Relaxed structures: GaN

One point defect at a time was put into strained GaN: N vacancy; N interstitial. The perfect cell has 36 atoms. Its lattice was held, and the atoms relaxed.

GaN (P63mc), under +3.6% of biaxial strain in the (0001) plane, relaxed in PBE (Quantum ESPRESSO):
{"group": "P6_3mc", "cell": {"a": 3.335, "c": 5.156}, "sites": [["Ga", "2b", "1/3", "2/3", 0.5046], ["N", "2b", "1/3", "2/3", 0.1204]]}

A neutral N vacancy in GaN (P63mc), under +3.6% of biaxial strain in the (0001) plane, 36-atom cell, relaxed in PBE (Quantum ESPRESSO):
{"group": "R3m", "cell": {"a": 10.004, "c": 15.468}, "sites": [["Ga", "3a", 0, 0, 0.0568], ["Ga", "3a", 0, 0, 0.3914], ["Ga", "3a", 0, 0, 0.7145], ["Ga", "9b", 0.2198, 0.4397, 0.2256], ["Ga", "9b", 0.2202, 0.1101, 0.8895], ["Ga", "9b", 0.2214, 0.1107, 0.2238], ["Ga", "18c", 0.0006, 0.3337, 0.7241], ["N", "3a", 0, 0, 0.2632], ["N", "3a", 0, 0, 0.929], ["N", "9b", 0.2211, 0.1106, 0.7607], ["N", "9b", 0.2217, 0.1108, 0.4306], ["N", "9b", 0.2217, 0.1109, 0.096], ["N", "18c", 0.0011, 0.3356, 0.5961]]}

A neutral N interstitial in GaN (P63mc), under +3.6% of biaxial strain in the (0001) plane, 36-atom cell, spin-polarized, relaxed in PBE (Quantum ESPRESSO):
37
Lattice="5.0022 2.888 5.1561 0 5.7761 -5.1561 -5.0022 2.888 5.1561" pbc="T T T"
N 0.03 3.885 -3.189
N 1.768 6.714 -3.204
N -1.58 6.774 -3.166
N -1.691 4.879 -0.672
N 0.061 1.966 -0.609
N 1.708 4.819 -0.609
N -3.304 7.739 -0.642
N 3.379 7.728 -0.613
N 0.056 7.596 -0.513
Ga -0.021 3.915 -0.163
Ga 1.734 6.713 0.029
Ga -1.658 6.759 -0.012
N -0.421 4.146 1.709
N 0.068 9.64 1.871
N -3.382 3.892 1.957
N 3.452 3.854 1.952
N 1.726 6.723 1.99
N -1.681 6.837 1.957
Ga 0.036 7.739 2.524
Ga 3.35 7.745 2.539
Ga -1.888 4.993 2.585
Ga -3.297 7.736 2.562
Ga 0.142 1.716 2.697
N 0.417 3.662 2.658
Ga 1.965 4.874 2.697
N -1.666 4.864 4.525
N 0.028 7.734 4.514
N 1.832 4.896 4.643
Ga 0.073 3.86 4.918
Ga -3.287 3.877 5.135
Ga -1.621 6.762 5.135
Ga 1.699 6.799 5.144
Ga 0.043 9.654 5.128
Ga 3.436 3.884 5.185
Ga -1.572 4.811 7.701
Ga 1.698 4.841 7.68
Ga 0.034 7.73 7.719
